Relaxed structures: CdZnTe2

The crystal structure of CdZnTe2 was changed from P-4m2 to I-42d or R3m. The composition was held, and the atoms and the lattice relaxed within each structure's symmetry.

CdZnTe2 (I-42d), relaxed in r2SCAN (VASP):
{"group": "I-42d", "cell": {"a": 6.352, "c": 12.573}, "sites": [["Cd", "4b", 0, 0, 0.5], ["Te", "8d", 0.2254, 0.75, 0.125], ["Zn", "4a", 0, 0, 0]]}
